Relaxed structures: BiNbO4

In BiNbO4, every O atom was replaced by S or Se. Each began in the structure of BiNbO4, and the atoms and the lattice relaxed within its symmetry.

BiNbSe4 (Cmmm), unstable to distortion according to a learned potential, relaxed in PBEsol (VASP):
{"group": "Cmmm", "cell": {"a": 9.291, "b": 9.353, "c": 3.793}, "sites": [["Bi", "2d", 0, 0, 0.5], ["Nb", "2b", 0, 0.5, 0], ["Se", "4g", 0.2262, 0, 0], ["Se", "4j", 0, 0.3143, 0.5]]}
